Relaxed structures: ZnBiInS4

In ZnBiInS4, every Bi atom was replaced by P, As or Sb. Each began in the structure of ZnBiInS4, and the atoms and the lattice relaxed within its symmetry.

ZnBiInS4 (Imma), relaxed in PBEsol:
{"group": "Imma", "cell": {"a": 7.605, "b": 7.74, "c": 10.857}, "sites": [["Bi", "4c", 0.25, 0.25, 0.25], ["In", "4a", 0, 0, 0], ["S", "8h", 0, 0.0089, 0.7581], ["S", "8i", 0.2381, 0.25, 0.9943], ["Zn", "4e", 0, 0.25, 0.6275]]}

ZnPInS4 (Imma), unstable to distortion according to a learned potential, relaxed in PBEsol:
{"group": "Imma", "cell": {"a": 7.208, "b": 7.389, "c": 10.357}, "sites": [["In", "4a", 0, 0, 0], ["P", "4c", 0.25, 0.25, 0.25], ["S", "8h", 0, 0.019, 0.2526], ["S", "8i", 0.2474, 0.25, 0.0125], ["Zn", "4e", 0, 0.25, 0.6266]]}

ZnAsInS4 (Imma), relaxed in PBEsol:
{"group": "Imma", "cell": {"a": 7.34, "b": 7.484, "c": 10.496}, "sites": [["As", "4c", 0.25, 0.25, 0.25], ["In", "4a", 0, 0, 0], ["S", "8h", 0, 0.0103, 0.2493], ["S", "8i", 0.244, 0.25, 0.0063], ["Zn", "4e", 0, 0.25, 0.6259]]}

ZnSbInS4 (Imma), relaxed in PBEsol:
{"group": "Imma", "cell": {"a": 7.517, "b": 7.688, "c": 10.744}, "sites": [["In", "4a", 0, 0, 0], ["S", "8h", 0, 0.0035, 0.2445], ["S", "8i", 0.2397, 0.25, 0.0029], ["Sb", "4d", 0.25, 0.25, 0.75], ["Zn", "4e", 0, 0.25, 0.3723]]}
